Monoclinic Pd4Al3Ga3 from first principles

Pd4Al3Ga3 was modelled from Pd2Al3 (P-3m1) by making a 2 + 2 superlattice of Al and Ga (11-20) planes.

How was it computed?
r2SCAN: meta-GGA DFT (VASP), gave the structure
PET-OMat-S: machine-learned potential, relaxed for itself

Computing times, on virtual CPUs of a shared Intel Xeon server
Method | k-points | One run
r2SCAN (VASP) | 6×4×4 | 3 min on 16 CPUs
PET-OMat-S | n/a | under 1 s on 1 CPU
One run is the wall time to compute the 20-atom cell from scratch, at fixed geometry with those k-points, plus any analysis of its bands, orbitals and charges, which differs between methods.

The density of states is a broadened average over interpolated bands, and can be 20% or more from the value at the Fermi level itself.

What does the calculation predict?
Property | Method and value
Formation energy (eV/atom) | r2SCAN gives −0.680, PET-OMat-S gives −0.649
Volume per atom (Å³) | r2SCAN gives 16.01, PET-OMat-S gives 16.60
Bulk modulus (GPa) | PET-OMat-S gives 111
Density of states within 0.4 eV of E_F (states/eV per atom) | r2SCAN gives 0.25

It has no band gap in r2SCAN, and the states at the Fermi level are mainly Pd d and Pd p. With 8×6×5 k-points in place of 6×4×4, r2SCAN gives a density of states within 0.4 eV of E_F of 0.22 states/eV per atom.

What is known of its stability?
At 0 K, PET-OMat-S finds no imaginary vibration in a supercell of 40 atoms.

Where are the atoms?
The crystal is monoclinic (P2/c). Its primitive cell in POSCAR format:
Pd4Al3Ga3
1.0
5.1873 0.0008 0
0.0011 7.3062 0
0 0 8.4502
Ga Al Pd
6 6 8
Direct
0 0 0.9989
0 0.5 0.2511
0.3621 0.6663 0.9967
0.3621 0.1663 0.2533
0.6379 0.3337 0.9967
0.6379 0.8337 0.2533
0 0 0.5005
0 0.5 0.7495
0.3539 0.6676 0.5014
0.3539 0.1676 0.7486
0.6461 0.3324 0.5014
0.6461 0.8324 0.7486
0.8485 0.668 0.9974
0.8405 0.6655 0.503
0.8485 0.168 0.2526
0.8405 0.1655 0.747
0.1515 0.332 0.9974
0.1595 0.3345 0.503
0.1515 0.832 0.2526
0.1595 0.8345 0.747